Relaxed structures from a DFT study of interstitial P in BN (P63/mmc)

They can include metastable forms and reference structures, such as a clean host or a free molecule. Learned potentials proposed many of the starting structures, and made any amorphous part.

A periodic cell (B100N100P, charge -1), relaxed in r2SCAN+rVV10:
201
Lattice="12.5026 0 0 6.2513 10.8276 0 0 0 13.0573" pbc="T T T"
B 12.502 1.437 1.125
N 1.26 0.71 1.167
N 11.242 0.71 1.163
N 12.502 2.892 1.161
B 2.498 1.435 1.374
B 10.004 1.435 1.372
N 2.497 2.879 1.426
N 10.006 2.879 1.434
B 11.256 3.602 1.372
B 13.749 3.602 1.366
N 6.251 9.382 1.425
B 7.503 10.103 1.373
B 17.502 10.103 1.365
N 3.745 0.717 1.531
N 8.756 0.717 1.524
N 11.254 5.042 1.525
N 13.751 5.042 1.515
N 8.748 9.382 1.529
N 16.256 9.381 1.512
N 6.251 0.717 1.635
B 4.997 1.437 1.607
B 7.505 1.437 1.605
N 4.998 2.881 1.614
N 7.504 2.881 1.617
B 3.745 3.6 1.562
B 6.251 3.602 1.637
B 8.758 3.6 1.571
N 3.749 5.045 1.6
N 6.251 5.047 1.639
N 8.754 5.045 1.617
B 5 5.769 1.626
B 7.502 5.769 1.636
B 10.005 5.766 1.606
B 12.503 5.766 1.558
B 15.001 5.766 1.587
N 5.002 7.215 1.598
N 7.5 7.215 1.611
N 10.001 7.212 1.636
N 12.502 7.21 1.621
N 15.004 7.212 1.614
B 6.251 7.941 1.559
B 8.751 7.938 1.605
B 11.252 7.934 1.636
B 13.753 7.934 1.624
B 16.254 7.938 1.586
N 11.251 9.379 1.63
N 13.754 9.379 1.619
B 9.999 10.101 1.569
B 12.502 10.1 1.635
B 15.005 10.101 1.556
P 12.523 1.473 3.654
B 6.251 0.743 4.931
N 7.497 1.465 4.945
B 7.5 2.907 4.948
N 6.251 3.63 4.919
B 6.252 5.072 4.918
N 5.003 5.792 4.921
N 7.5 5.792 4.917
B 10.001 7.236 4.932
B 12.503 7.232 4.923
B 15.005 7.236 4.934
N 11.252 7.959 4.91
N 13.753 7.958 4.912
B 11.248 9.405 4.921
B 13.757 9.405 4.916
N 12.502 10.125 4.908
B 3.749 0.749 5.035
B 8.755 0.749 5.007
B 11.257 0.743 5.046
N 5.006 1.465 4.962
B 5.003 2.908 4.963
N 3.761 3.634 5.015
N 8.742 3.634 4.987
B 3.753 5.073 4.965
B 8.75 5.073 4.95
B 11.247 5.066 5.024
B 13.759 5.066 5.038
N 9.997 5.796 4.952
N 12.503 5.793 4.975
N 15.008 5.796 4.966
B 5.001 7.235 4.952
B 7.502 7.235 4.953
N 6.251 7.947 4.993
N 8.752 7.953 4.954
N 16.253 7.953 4.951
B 8.744 9.4 5.025
B 16.262 9.401 5.013
N 10.002 10.125 4.972
N 15.003 10.124 4.957
B 1.25 0.743 5.066
N 9.974 1.473 5.127
B 2.512 2.913 5.129
B 9.992 2.912 5.093
B 12.504 2.904 5.066
N 11.228 3.648 5.145
B 6.252 9.391 5.099
N 7.507 10.093 5.15
N 17.499 10.095 5.132
N 2.531 1.474 5.171
N 13.778 3.649 5.172
N 12.498 1.461 5.553
N 1.251 0.715 8.238
N 3.752 0.715 8.208
N 6.251 0.715 8.184
N 8.75 0.715 8.195
N 11.251 0.715 8.232
B 2.499 1.437 8.209
B 5 1.436 8.19
B 7.502 1.436 8.182
B 10.003 1.437 8.197
B 12.502 1.438 8.22
N 2.501 2.882 8.22
N 5.001 2.881 8.191
N 7.502 2.881 8.183
N 10.002 2.882 8.205
N 12.502 2.884 8.241
B 3.749 3.602 8.195
B 6.251 3.602 8.178
B 8.753 3.602 8.184
B 11.254 3.603 8.205
B 13.751 3.603 8.212
N 3.75 5.047 8.191
N 6.251 5.047 8.177
N 8.752 5.047 8.182
N 11.252 5.049 8.204
N 13.753 5.05 8.211
B 5 5.769 8.178
B 7.502 5.769 8.174
B 10.003 5.769 8.184
B 12.502 5.769 8.196
B 15.002 5.769 8.19
N 5 7.212 8.181
N 7.502 7.213 8.181
N 10.002 7.213 8.183
N 12.502 7.214 8.187
N 15.002 7.213 8.184
B 6.251 7.936 8.182
B 8.752 7.936 8.182
B 11.252 7.935 8.18
B 13.752 7.935 8.179
B 16.252 7.935 8.18
N 6.251 9.378 8.204
N 8.753 9.377 8.201
N 11.253 9.378 8.186
N 13.752 9.378 8.181
N 16.251 9.377 8.195
B 7.501 10.102 8.2
B 10.002 10.1 8.194
B 12.502 10.099 8.179
B 15.003 10.1 8.185
B 17.503 10.102 8.198
B 1.25 0.741 11.3
B 11.25 0.741 11.299
N 2.5 1.464 11.324
N 9.999 1.464 11.322
N 12.501 1.463 11.282
B 2.5 2.907 11.338
B 10 2.908 11.341
B 12.502 2.908 11.305
N 11.25 3.63 11.327
N 13.753 3.63 11.323
B 6.25 9.403 11.327
N 7.5 10.123 11.316
N 17.501 10.123 11.312
B 3.749 0.742 11.374
B 6.25 0.742 11.415
B 8.75 0.742 11.37
N 5 1.464 11.407
N 7.5 1.464 11.405
B 5 2.907 11.401
B 7.5 2.908 11.404
N 3.751 3.629 11.381
N 6.25 3.629 11.418
N 8.75 3.629 11.388
B 3.751 5.072 11.392
B 6.25 5.073 11.413
B 8.75 5.073 11.404
B 11.251 5.072 11.375
B 13.753 5.072 11.366
N 5 5.794 11.406
N 7.5 5.795 11.415
N 10 5.795 11.407
N 12.502 5.794 11.39
N 15.003 5.794 11.392
B 5 7.238 11.387
B 7.5 7.238 11.395
B 10.001 7.238 11.414
B 12.502 7.238 11.415
B 15.003 7.238 11.401
N 6.25 7.959 11.37
N 8.75 7.959 11.4
N 11.251 7.96 11.426
N 13.752 7.96 11.418
N 16.252 7.959 11.387
B 8.75 9.403 11.368
B 11.251 9.404 11.419
B 13.752 9.404 11.413
B 16.253 9.403 11.358
N 10 10.125 11.393
N 12.501 10.126 11.426
N 15.002 10.125 11.385

A periodic cell (B100N100P, charge +1, net moment 2 μB), relaxed in r2SCAN+rVV10:
201
Lattice="12.5026 0 0 6.2513 10.8276 0 0 0 13.0573" pbc="T T T"
B 12.499 1.438 1.033
N 1.255 0.714 1.149
N 12.502 2.89 1.149
N 11.245 0.713 1.155
B 2.507 1.44 1.336
B 9.995 1.44 1.347
B 11.247 3.61 1.344
B 13.757 3.61 1.334
B 7.503 10.094 1.339
B 17.5 10.095 1.339
N 2.498 2.882 1.405
N 10.004 2.881 1.42
N 6.251 9.382 1.408
N 3.744 0.719 1.506
N 8.757 0.719 1.512
B 3.749 3.604 1.544
N 11.253 5.042 1.511
N 13.752 5.042 1.501
B 12.503 5.769 1.539
B 6.25 7.937 1.544
N 8.747 9.384 1.508
N 16.257 9.382 1.502
B 10.001 10.102 1.541
B 15.004 10.101 1.539
N 6.251 0.719 1.626
B 4.999 1.44 1.586
B 7.503 1.44 1.591
N 4.998 2.883 1.605
N 7.504 2.883 1.612
B 6.251 3.605 1.626
B 8.753 3.604 1.558
N 3.749 5.046 1.597
N 6.251 5.049 1.638
N 8.753 5.046 1.611
B 5 5.77 1.619
B 7.501 5.77 1.626
B 10.002 5.768 1.592
B 15.003 5.768 1.575
N 5.002 7.216 1.595
N 7.5 7.216 1.604
N 10.001 7.214 1.628
N 12.503 7.211 1.616
N 15.004 7.213 1.612
B 8.75 7.937 1.587
B 11.252 7.935 1.619
B 13.754 7.935 1.614
B 16.254 7.936 1.574
N 11.25 9.381 1.619
N 13.755 9.38 1.615
B 12.503 10.102 1.618
P 12.563 1.472 3.458
B 6.251 0.741 4.892
N 5.001 1.464 4.931
N 7.501 1.463 4.909
B 5.002 2.907 4.933
B 7.499 2.907 4.913
N 6.25 3.629 4.885
B 3.751 5.075 4.948
B 6.25 5.073 4.889
B 8.751 5.074 4.915
N 5 5.795 4.904
N 7.501 5.795 4.882
N 10.001 5.795 4.918
B 4.999 7.237 4.937
B 7.502 7.237 4.928
B 10.002 7.239 4.898
B 12.502 7.241 4.899
B 15.001 7.24 4.918
N 8.752 7.96 4.926
N 11.251 7.96 4.877
N 13.752 7.961 4.889
N 16.252 7.96 4.939
B 11.253 9.403 4.892
B 13.75 9.403 4.894
N 12.502 10.126 4.873
B 3.764 0.739 5.037
B 8.738 0.739 5.004
N 3.748 3.629 4.993
N 8.754 3.628 4.952
B 11.248 5.087 5.02
B 13.756 5.088 5.042
N 12.502 5.795 4.975
N 15.003 5.796 4.951
N 6.251 7.963 4.978
B 8.761 9.394 5.03
B 16.243 9.395 5.021
N 10.001 10.127 4.971
N 15.003 10.126 4.957
B 9.99 2.914 5.108
B 6.251 9.39 5.132
N 2.517 1.465 5.213
N 9.988 1.464 5.16
B 2.513 2.916 5.154
N 11.243 3.642 5.176
N 13.76 3.643 5.209
N 7.508 10.112 5.198
N 17.496 10.114 5.18
B 1.306 0.709 5.309
B 11.196 0.711 5.28
N 12.502 1.464 5.346
B 12.501 2.973 5.297
N 1.249 0.716 8.235
N 3.75 0.716 8.203
N 6.25 0.716 8.159
N 8.749 0.716 8.19
N 11.25 0.716 8.227
B 2.503 1.439 8.236
B 5.001 1.438 8.181
B 7.499 1.439 8.174
B 9.996 1.439 8.221
N 2.5 2.883 8.23
N 5 2.882 8.176
N 7.5 2.882 8.162
N 9.999 2.882 8.21
N 12.501 2.883 8.238
B 3.752 3.605 8.202
B 6.25 3.604 8.166
B 8.748 3.605 8.184
B 11.247 3.607 8.231
B 13.754 3.607 8.24
N 3.75 5.048 8.186
N 6.25 5.047 8.159
N 8.75 5.047 8.167
N 11.25 5.049 8.204
N 13.751 5.049 8.214
B 5.001 5.769 8.175
B 7.5 5.769 8.165
B 9.999 5.77 8.183
B 12.5 5.771 8.202
B 15.003 5.77 8.198
N 5 7.213 8.178
N 7.5 7.212 8.171
N 10.001 7.213 8.165
N 12.501 7.213 8.171
N 15.002 7.213 8.178
B 6.25 7.932 8.192
B 8.751 7.933 8.181
B 11.25 7.935 8.168
B 13.751 7.934 8.172
B 16.252 7.933 8.188
N 6.25 9.377 8.217
N 8.751 9.377 8.201
N 11.251 9.378 8.162
N 13.751 9.378 8.162
N 16.251 9.378 8.197
B 7.502 10.096 8.23
B 10.002 10.099 8.192
B 12.501 10.1 8.163
B 15 10.1 8.188
B 17.501 10.096 8.225
B 12.5 1.439 8.256
B 1.254 0.739 11.296
B 11.25 0.74 11.295
N 2.502 1.464 11.319
N 10.001 1.463 11.317
N 12.503 1.463 11.283
B 2.503 2.908 11.334
B 10.001 2.908 11.336
B 12.504 2.91 11.3
N 11.252 3.629 11.322
N 13.754 3.63 11.322
B 6.252 9.402 11.326
N 7.502 10.123 11.315
N 17.503 10.124 11.311
B 3.753 0.741 11.364
B 6.252 0.741 11.402
B 8.751 0.741 11.362
N 5.002 1.463 11.394
N 7.502 1.464 11.392
B 5.002 2.907 11.392
B 7.502 2.907 11.395
N 3.752 3.629 11.375
N 6.252 3.629 11.41
N 8.752 3.629 11.38
B 3.752 5.073 11.389
B 6.252 5.072 11.408
B 8.752 5.073 11.396
B 11.252 5.074 11.368
B 13.754 5.074 11.363
N 5.001 5.794 11.403
N 7.502 5.795 11.409
N 10.002 5.795 11.398
N 12.504 5.795 11.384
N 15.004 5.795 11.39
B 5.001 7.238 11.384
B 7.502 7.238 11.391
B 10.003 7.239 11.407
B 12.503 7.24 11.408
B 15.003 7.238 11.397
N 6.251 7.959 11.368
N 8.752 7.96 11.393
N 11.252 7.96 11.419
N 13.753 7.96 11.411
N 16.253 7.96 11.383
B 8.754 9.403 11.361
B 11.254 9.404 11.408
B 13.753 9.404 11.404
B 16.253 9.402 11.354
N 10.003 10.125 11.381
N 12.503 10.126 11.415
N 15.003 10.125 11.374

A periodic cell (B100N100P, charge +3), relaxed in r2SCAN+rVV10:
201
Lattice="12.5026 0 0 6.2513 10.8276 0 0 0 13.0573" pbc="T T T"
P 12.504 1.473 0.758
N 7.501 2.907 1.648
B 6.252 3.633 1.631
N 6.252 5.072 1.629
B 5.006 5.79 1.647
B 7.498 5.79 1.63
N 7.502 7.235 1.649
N 3.743 0.744 1.743
N 6.252 0.743 1.654
N 8.762 0.744 1.746
B 5.01 1.47 1.672
B 7.494 1.469 1.669
N 5.004 2.907 1.656
B 3.775 3.641 1.696
B 8.73 3.641 1.68
N 3.753 5.073 1.679
N 8.752 5.072 1.652
B 9.993 5.797 1.678
B 12.503 5.8 1.742
B 15.014 5.797 1.708
N 5.001 7.235 1.671
N 10.001 7.236 1.657
N 12.504 7.233 1.688
N 15.006 7.236 1.693
B 6.252 7.931 1.684
B 8.751 7.948 1.667
B 16.256 7.948 1.7
B 11.251 7.958 1.666
B 13.755 7.957 1.683
N 8.745 9.409 1.738
N 11.249 9.405 1.667
N 13.757 9.405 1.681
B 10.009 10.121 1.714
B 12.503 10.126 1.662
B 14.998 10.121 1.728
B 9.956 1.488 1.848
N 2.509 2.911 1.8
N 9.996 2.911 1.788
N 11.255 5.061 1.761
N 13.752 5.062 1.776
N 6.252 9.393 1.782
N 16.262 9.409 1.759
B 7.503 10.071 1.84
B 17.504 10.071 1.847
B 2.549 1.488 1.85
B 11.208 3.655 1.86
B 13.799 3.655 1.869
N 1.194 0.774 1.956
N 11.311 0.774 1.957
N 12.504 2.838 1.975
B 12.502 1.454 2.825
N 12.502 1.44 4.378
B 1.298 0.688 4.784
B 11.202 0.688 4.783
B 12.502 2.939 4.793
B 3.764 0.709 4.94
B 6.25 0.712 4.948
B 8.736 0.709 4.935
N 2.497 1.437 4.867
N 5 1.437 4.939
N 7.5 1.437 4.935
N 10.003 1.437 4.86
B 2.511 2.888 4.906
B 5.003 2.881 4.942
B 7.497 2.881 4.936
B 9.989 2.888 4.894
N 3.747 3.602 4.93
N 6.25 3.603 4.928
N 8.752 3.602 4.917
N 11.253 3.603 4.867
N 13.749 3.602 4.878
B 6.25 5.047 4.935
B 8.749 5.051 4.938
B 11.25 5.064 4.946
N 4.999 5.77 4.934
N 7.501 5.77 4.926
N 10.001 5.77 4.942
N 12.501 5.77 4.947
B 4.997 7.21 4.944
B 7.503 7.21 4.937
N 6.25 7.937 4.92
N 8.751 7.935 4.936
N 11.252 7.935 4.941
N 13.751 7.935 4.948
N 16.251 7.936 4.948
B 6.25 9.366 4.895
B 8.764 9.369 4.934
B 11.257 9.375 4.948
B 16.239 9.37 4.945
N 7.501 10.103 4.859
N 10.002 10.099 4.932
N 12.501 10.1 4.938
N 15.001 10.1 4.938
N 17.503 10.103 4.866
B 3.75 5.051 4.95
B 13.753 5.064 4.955
N 15.001 5.77 4.954
B 10.004 7.215 4.951
B 12.501 7.219 4.957
B 14.999 7.215 4.962
B 13.746 9.375 4.952
N 1.249 0.74 8.036
N 11.25 0.74 8.03
B 12.501 1.462 8.047
N 12.501 2.906 8.043
N 3.749 0.74 8.125
N 8.751 0.741 8.117
B 2.501 1.462 8.091
B 7.499 1.463 8.149
B 9.998 1.463 8.083
N 2.499 2.906 8.101
N 10 2.906 8.094
B 3.751 3.628 8.146
B 8.748 3.629 8.14
B 11.249 3.629 8.092
B 13.752 3.629 8.095
N 11.251 5.07 8.127
N 13.752 5.071 8.13
B 12.501 5.794 8.146
B 6.249 7.956 8.139
N 6.249 9.402 8.09
N 8.75 9.402 8.121
N 16.252 9.402 8.118
B 7.501 10.121 8.085
B 10.001 10.123 8.141
B 15 10.124 8.137
B 17.501 10.122 8.082
N 6.25 0.741 8.16
B 5 1.462 8.153
N 4.999 2.906 8.155
N 7.5 2.906 8.151
B 6.25 3.628 8.165
N 3.749 5.071 8.158
N 6.25 5.071 8.166
N 8.75 5.071 8.153
B 5 5.793 8.167
B 7.499 5.793 8.165
B 9.999 5.793 8.154
B 15.003 5.793 8.158
N 5 7.237 8.153
N 7.499 7.237 8.151
N 10 7.237 8.162
N 12.501 7.236 8.165
N 15.002 7.236 8.164
B 8.75 7.957 8.152
B 11.25 7.958 8.169
B 13.751 7.958 8.169
B 16.252 7.957 8.152
N 11.251 9.402 8.163
N 13.752 9.402 8.161
B 12.501 10.124 8.167
N 12.504 1.435 10.99
B 1.252 0.712 11.153
B 11.253 0.712 11.151
B 12.503 2.88 11.152
N 2.495 1.434 11.31
N 10.01 1.434 11.304
B 2.504 2.88 11.327
B 10 2.88 11.319
N 11.257 3.595 11.304
N 13.749 3.595 11.312
B 6.252 9.373 11.323
N 7.5 10.103 11.306
N 17.506 10.103 11.307
B 3.752 0.712 11.387
B 6.253 0.713 11.441
B 8.753 0.712 11.384
N 4.999 1.434 11.441
N 7.505 1.434 11.438
B 5.002 2.878 11.426
B 7.502 2.878 11.422
N 3.748 3.599 11.418
N 6.252 3.6 11.445
N 8.756 3.599 11.41
B 3.75 5.045 11.432
B 6.252 5.045 11.437
B 8.753 5.045 11.423
B 11.255 5.045 11.386
B 13.752 5.045 11.392
N 7.503 5.767 11.445
N 10.005 5.764 11.441
N 12.503 5.764 11.425
N 15.001 5.765 11.45
B 5.001 7.21 11.43
B 7.503 7.21 11.426
B 10.004 7.21 11.444
B 12.503 7.211 11.445
N 6.252 7.935 11.416
N 8.752 7.935 11.443
N 16.254 7.935 11.447
B 8.754 9.376 11.387
B 11.255 9.375 11.443
B 13.753 9.375 11.444
B 16.253 9.376 11.389
N 10.002 10.098 11.422
N 15.005 10.098 11.422
N 5 5.767 11.45
B 15.002 7.211 11.45
N 11.253 7.932 11.459
N 13.753 7.932 11.462
N 12.504 10.097 11.457

A periodic cell (B100N100P, charge -2, net moment 1 μB), relaxed in r2SCAN+rVV10:
201
Lattice="12.5026 0 0 6.2513 10.8276 0 0 0 13.0573" pbc="T T T"
N 3.75 0.721 1.618
N 6.254 0.72 1.619
B 2.494 1.438 1.648
B 5.002 1.441 1.596
B 7.51 1.439 1.648
N 2.5 2.885 1.616
N 5.002 2.887 1.592
N 7.504 2.885 1.616
B 3.75 3.609 1.594
B 6.253 3.609 1.595
B 8.755 3.608 1.628
B 13.751 3.608 1.629
N 3.752 5.054 1.616
N 6.252 5.054 1.615
N 8.753 5.053 1.605
N 11.253 5.053 1.611
N 13.753 5.052 1.605
B 5.002 5.782 1.646
B 7.503 5.776 1.628
B 10.003 5.774 1.602
B 12.503 5.774 1.601
B 15.003 5.775 1.627
N 10.004 7.217 1.611
N 12.503 7.217 1.611
B 11.253 7.939 1.603
N 11.253 9.382 1.608
B 10.001 10.104 1.631
B 12.505 10.103 1.631
N 10.002 2.89 1.702
N 12.504 2.89 1.703
B 11.253 3.608 1.666
N 7.505 7.215 1.7
N 15.001 7.215 1.699
B 8.753 7.939 1.666
B 13.753 7.939 1.664
N 8.756 9.381 1.702
N 13.751 9.382 1.701
N 1.248 0.719 1.752
N 8.756 0.719 1.754
B 10.01 1.446 1.813
B 12.497 1.446 1.813
N 5.002 7.221 1.752
B 6.258 7.943 1.81
B 16.248 7.943 1.81
B 7.502 10.097 1.811
B 15.005 10.097 1.811
B 17.504 10.105 1.789
N 11.254 0.745 1.971
N 6.274 9.37 1.968
N 16.233 9.37 1.97
B 3.747 0.725 4.903
B 6.249 0.725 4.896
N 2.498 1.446 4.923
N 4.998 1.446 4.884
N 7.497 1.447 4.91
B 2.497 2.889 4.907
B 4.998 2.89 4.887
B 7.498 2.889 4.901
B 9.999 2.888 4.93
B 12.499 2.887 4.936
N 3.748 3.611 4.889
N 6.248 3.612 4.885
N 8.748 3.612 4.9
N 11.249 3.612 4.914
N 13.75 3.611 4.905
B 3.749 5.056 4.902
B 6.248 5.056 4.902
B 8.748 5.055 4.893
B 11.249 5.054 4.889
B 13.751 5.054 4.891
N 4.998 5.777 4.914
N 7.498 5.777 4.899
N 9.998 5.777 4.88
N 12.5 5.776 4.877
N 15.001 5.776 4.896
B 7.496 7.223 4.93
B 9.998 7.222 4.885
B 12.501 7.221 4.88
B 15.003 7.222 4.922
N 8.748 7.943 4.91
N 11.249 7.943 4.873
N 13.75 7.942 4.896
B 8.746 9.388 4.931
B 11.249 9.387 4.886
B 13.752 9.388 4.917
N 9.999 10.109 4.899
N 12.499 10.109 4.887
B 1.246 0.724 4.965
B 8.75 0.724 4.954
B 11.249 0.722 4.991
N 9.998 1.447 4.969
N 12.5 1.447 4.975
B 4.998 7.223 4.954
N 6.248 7.942 4.967
N 16.251 7.941 4.961
B 6.245 9.388 4.988
B 16.254 9.388 4.982
N 7.499 10.109 4.972
N 15 10.109 4.959
N 17.501 10.109 5.005
N 3.75 0.722 8.112
N 6.251 0.722 8.11
B 2.492 1.44 8.129
B 5 1.442 8.118
B 7.509 1.44 8.13
N 2.499 2.888 8.105
N 5 2.888 8.117
N 7.502 2.888 8.113
N 10.002 2.892 8.099
N 12.501 2.892 8.092
B 3.748 3.611 8.113
B 6.252 3.611 8.118
B 8.755 3.609 8.107
B 11.251 3.609 8.102
B 13.748 3.608 8.097
N 3.75 5.054 8.103
N 6.251 5.054 8.11
N 8.752 5.054 8.098
N 11.252 5.056 8.094
N 13.751 5.054 8.084
B 5 5.785 8.125
B 7.502 5.779 8.106
B 10.002 5.776 8.103
B 12.501 5.776 8.094
B 15.001 5.779 8.092
N 7.505 7.218 8.1
N 10.004 7.218 8.099
N 12.5 7.218 8.087
N 14.999 7.218 8.084
B 8.751 7.941 8.108
B 11.252 7.94 8.1
B 13.753 7.941 8.092
N 8.754 9.382 8.102
N 11.252 9.383 8.095
N 13.749 9.382 8.088
B 9.999 10.103 8.107
B 12.505 10.103 8.1
N 1.248 0.722 8.158
N 8.752 0.722 8.159
B 10.015 1.439 8.188
B 12.488 1.439 8.185
N 5 7.22 8.153
B 6.253 7.955 8.186
B 16.25 7.956 8.179
B 7.489 10.097 8.189
B 15.014 10.097 8.182
N 11.252 0.735 8.265
N 6.261 9.378 8.266
N 16.242 9.378 8.263
B 17.503 10.106 8.653
N 17.503 10.104 10.447
N 9.979 1.458 11.137
N 12.524 1.457 11.137
N 6.254 7.911 11.141
N 16.251 7.912 11.132
N 7.526 10.115 11.143
N 14.978 10.115 11.135
B 1.258 0.725 11.184
B 8.743 0.725 11.183
B 11.252 0.671 11.214
B 5.001 7.207 11.181
B 15.016 7.22 11.25
B 6.209 9.407 11.219
B 16.295 9.406 11.212
B 3.751 0.722 11.342
B 6.25 0.722 11.344
N 2.511 1.449 11.297
N 7.49 1.448 11.303
B 2.502 2.886 11.33
B 7.499 2.886 11.344
B 9.997 2.872 11.262
B 12.506 2.872 11.253
N 8.747 3.609 11.341
N 11.252 3.606 11.309
N 13.756 3.609 11.319
B 3.75 5.049 11.329
B 6.25 5.049 11.345
B 13.755 5.049 11.339
N 5 5.76 11.296
N 7.5 5.768 11.345
N 15.003 5.769 11.317
B 7.487 7.22 11.269
N 8.75 7.94 11.325
N 13.753 7.939 11.307
B 8.742 9.393 11.269
B 13.762 9.393 11.259
N 10.005 10.107 11.342
N 12.499 10.107 11.338
N 5 1.444 11.382
B 5 2.886 11.379
N 3.752 3.606 11.369
N 6.248 3.606 11.385
B 8.748 5.049 11.362
B 11.252 5.044 11.358
N 10.001 5.773 11.379
N 12.502 5.773 11.363
B 9.995 7.221 11.369
B 12.508 7.221 11.358
N 11.251 7.94 11.379
B 11.252 9.386 11.36
P 17.501 10.103 12.621

A periodic cell (B100N100P, net moment 1 μB), relaxed in r2SCAN+rVV10:
201
Lattice="12.5026 0 0 6.2513 10.8276 0 0 0 13.0573" pbc="T T T"
N 1.264 0.707 1.121
B 12.511 1.44 1.066
N 12.503 2.894 1.118
N 11.25 0.712 1.155
B 2.502 1.433 1.335
B 10.001 1.436 1.341
B 11.255 3.605 1.323
B 13.752 3.604 1.333
B 7.506 10.098 1.329
B 17.503 10.096 1.343
N 2.497 2.877 1.403
N 10.006 2.879 1.396
N 6.253 9.379 1.399
N 3.747 0.715 1.5
N 8.758 0.716 1.497
B 3.746 3.597 1.547
B 8.756 3.599 1.54
N 11.254 5.041 1.489
N 13.752 5.04 1.5
B 12.503 5.766 1.532
B 6.252 7.936 1.542
N 8.75 9.379 1.494
N 16.258 9.38 1.499
B 10.002 10.098 1.535
B 15.006 10.099 1.538
N 6.253 0.716 1.616
B 4.999 1.435 1.582
B 7.505 1.436 1.58
N 4.998 2.878 1.6
N 7.505 2.88 1.597
B 6.251 3.6 1.628
N 3.749 5.042 1.6
N 6.252 5.045 1.636
N 8.754 5.043 1.593
B 5 5.766 1.624
B 7.502 5.767 1.623
B 10.004 5.764 1.573
B 15.002 5.764 1.583
N 5.003 7.213 1.597
N 7.502 7.213 1.595
N 10.002 7.21 1.613
N 12.503 7.209 1.612
N 15.004 7.21 1.617
B 8.751 7.935 1.576
B 11.252 7.932 1.619
B 13.754 7.933 1.618
B 16.255 7.935 1.581
N 11.252 9.377 1.613
N 13.756 9.378 1.612
B 12.503 10.099 1.621
P 12.382 1.391 3.543
B 6.253 0.739 4.918
N 5.004 1.463 4.944
B 5.005 2.906 4.943
B 7.5 2.904 4.942
N 6.252 3.628 4.9
B 3.753 5.072 4.941
B 6.253 5.071 4.897
B 8.753 5.071 4.938
N 5.003 5.791 4.902
N 7.504 5.793 4.898
N 10.004 5.793 4.936
N 15.006 5.792 4.942
B 5.001 7.234 4.945
B 7.503 7.235 4.939
B 10.005 7.237 4.905
B 12.505 7.236 4.903
B 15.004 7.236 4.914
N 8.754 7.958 4.938
N 11.254 7.958 4.885
N 13.754 7.957 4.89
N 16.253 7.95 4.949
B 11.254 9.403 4.902
B 13.758 9.403 4.897
N 12.503 10.123 4.89
B 3.763 0.741 5.032
B 8.747 0.743 5.027
B 11.234 0.73 5.012
N 7.495 1.463 4.951
N 3.755 3.628 4.99
N 8.748 3.631 4.993
B 11.252 5.073 5.02
B 13.76 5.079 5.034
N 12.504 5.791 4.973
N 6.254 7.952 4.993
B 8.755 9.399 5.019
B 16.256 9.394 5.024
N 10.003 10.125 4.971
N 15.003 10.122 4.958
B 2.516 2.913 5.142
B 9.986 2.9 5.12
B 6.24 9.39 5.117
N 2.527 1.467 5.202
N 9.968 1.47 5.164
N 11.247 3.634 5.171
N 13.771 3.645 5.204
N 7.507 10.114 5.169
N 17.495 10.091 5.159
B 1.297 0.728 5.266
B 12.515 2.951 5.271
N 12.52 1.47 5.439
N 1.253 0.714 8.24
N 3.753 0.714 8.213
N 6.253 0.714 8.174
N 8.753 0.713 8.193
N 11.253 0.714 8.235
B 2.503 1.436 8.23
B 5.003 1.436 8.191
B 7.504 1.435 8.176
B 10.003 1.435 8.206
B 12.502 1.435 8.245
N 2.503 2.88 8.233
N 5.003 2.88 8.187
N 7.502 2.879 8.171
N 10.003 2.881 8.211
N 12.504 2.881 8.243
B 3.753 3.602 8.203
B 6.253 3.602 8.168
B 8.752 3.601 8.181
B 11.252 3.603 8.22
B 13.755 3.603 8.234
N 3.752 5.045 8.187
N 6.252 5.046 8.16
N 8.753 5.046 8.17
N 11.254 5.047 8.206
N 13.754 5.046 8.215
B 5.001 5.768 8.169
B 7.502 5.767 8.161
B 10.003 5.768 8.177
B 12.504 5.768 8.199
B 15.004 5.768 8.19
N 5.002 7.211 8.172
N 7.503 7.211 8.168
N 10.004 7.211 8.169
N 12.504 7.211 8.174
N 15.004 7.211 8.176
B 6.252 7.933 8.179
B 8.753 7.932 8.178
B 11.254 7.933 8.169
B 13.755 7.934 8.17
B 16.254 7.934 8.177
N 6.253 9.376 8.205
N 8.754 9.375 8.206
N 11.254 9.376 8.172
N 13.754 9.376 8.167
N 16.254 9.376 8.191
B 7.503 10.097 8.217
B 10.004 10.097 8.197
B 12.504 10.098 8.169
B 15.005 10.098 8.181
B 17.504 10.099 8.201
B 1.252 0.738 11.29
B 8.751 0.739 11.348
B 11.251 0.738 11.288
N 2.502 1.461 11.305
N 10.001 1.461 11.307
N 12.502 1.461 11.271
B 2.501 2.905 11.324
B 10.001 2.905 11.319
B 12.502 2.906 11.294
N 11.25 3.628 11.304
N 13.753 3.628 11.31
B 11.251 5.071 11.348
B 6.251 9.399 11.316
B 8.752 9.4 11.346
B 16.253 9.4 11.35
N 7.502 10.12 11.301
N 17.503 10.121 11.305
B 3.751 0.739 11.35
B 6.251 0.74 11.396
N 5.001 1.461 11.383
N 7.501 1.461 11.382
B 5.001 2.905 11.388
B 7.501 2.905 11.384
N 3.751 3.627 11.369
N 6.251 3.626 11.404
N 8.751 3.627 11.363
B 3.751 5.07 11.386
B 6.251 5.069 11.403
B 8.751 5.07 11.381
B 13.753 5.071 11.356
N 5.001 5.791 11.4
N 7.501 5.791 11.399
N 10.001 5.792 11.378
N 12.502 5.792 11.37
N 15.003 5.792 11.384
B 5.001 7.235 11.38
B 7.502 7.235 11.379
B 10.002 7.236 11.391
B 12.503 7.236 11.4
B 15.003 7.236 11.393
N 6.251 7.956 11.359
N 8.752 7.957 11.378
N 11.252 7.957 11.406
N 13.753 7.957 11.405
N 16.253 7.956 11.378
B 11.253 9.401 11.399
B 13.753 9.401 11.398
N 10.002 10.123 11.365
N 12.503 10.123 11.406
N 15.003 10.123 11.366
